Relaxed structures: Cs2PtH6

In Cs2PtH6, every H atom was replaced by F or Cl. Each began in the structure of Cs2PtH6, and the atoms and the lattice relaxed within its symmetry.

Cs2PtH6 (Fm-3m), relaxed in HSE06 (VASP):
{"group": "Fm-3m", "cell": {"a": 9.002}, "sites": [["Cs", "8c", 0.25, 0.25, 0.25], ["H", "24e", 0, 0, 0.1822], ["Pt", "4a", 0, 0, 0]]}

Cs2PtH6 (Fm-3m), relaxed in r2SCAN (VASP):
{"group": "Fm-3m", "cell": {"a": 8.971}, "sites": [["Cs", "8c", 0.25, 0.25, 0.25], ["H", "24e", 0, 0, 0.1832], ["Pt", "4a", 0, 0, 0]]}

Cs2PtH6 (Fm-3m), relaxed in LDA (GPAW):
{"group": "Fm-3m", "cell": {"a": 8.687}, "sites": [["Cs", "8c", 0.25, 0.25, 0.25], ["H", "24e", 0, 0, 0.1883], ["Pt", "4a", 0, 0, 0]]}

Cs2PtH6 (Fm-3m), relaxed in mBEEF (VASP):
{"group": "Fm-3m", "cell": {"a": 9.095}, "sites": [["Cs", "8c", 0.25, 0.25, 0.25], ["H", "24e", 0, 0, 0.1796], ["Pt", "4a", 0, 0, 0]]}

Cs2PtH6 (Fm-3m), relaxed in SCAN (GPAW):
{"group": "Fm-3m", "cell": {"a": 8.918}, "sites": [["Cs", "8c", 0.25, 0.25, 0.25], ["H", "24e", 0, 0, 0.182], ["Pt", "4a", 0, 0, 0]]}

Cs2PtF6 (Fm-3m), relaxed in LDA (GPAW):
{"group": "Fm-3m", "cell": {"a": 8.662}, "sites": [["Cs", "8c", 0.25, 0.25, 0.25], ["F", "24e", 0, 0, 0.2212], ["Pt", "4a", 0, 0, 0]]}

Cs2PtF6 (Fm-3m), relaxed in mBEEF (VASP):
{"group": "Fm-3m", "cell": {"a": 9.161}, "sites": [["Cs", "8c", 0.25, 0.25, 0.25], ["F", "24e", 0, 0, 0.2123], ["Pt", "4a", 0, 0, 0]]}

Cs2PtF6 (Fm-3m), relaxed in SCAN (GPAW):
{"group": "Fm-3m", "cell": {"a": 9.011}, "sites": [["Cs", "8c", 0.25, 0.25, 0.25], ["F", "24e", 0, 0, 0.2157], ["Pt", "4a", 0, 0, 0]]}

Cs2PtCl6 (Fm-3m), relaxed in HSE06 (VASP):
{"group": "Fm-3m", "cell": {"a": 10.491}, "sites": [["Cl", "24e", 0, 0, 0.2214], ["Cs", "8c", 0.25, 0.25, 0.25], ["Pt", "4a", 0, 0, 0]]}

Cs2PtCl6 (Fm-3m), relaxed in LDA (GPAW):
{"group": "Fm-3m", "cell": {"a": 9.865}, "sites": [["Cl", "24e", 0, 0, 0.2339], ["Cs", "8c", 0.25, 0.25, 0.25], ["Pt", "4a", 0, 0, 0]]}

Cs2PtCl6 (Fm-3m), relaxed in mBEEF (VASP):
{"group": "Fm-3m", "cell": {"a": 10.517}, "sites": [["Cl", "24e", 0, 0, 0.2213], ["Cs", "8c", 0.25, 0.25, 0.25], ["Pt", "4a", 0, 0, 0]]}

Cs2PtCl6 (Fm-3m), relaxed in SCAN (GPAW):
{"group": "Fm-3m", "cell": {"a": 10.242}, "sites": [["Cl", "24e", 0, 0, 0.2279], ["Cs", "8c", 0.25, 0.25, 0.25], ["Pt", "4a", 0, 0, 0]]}
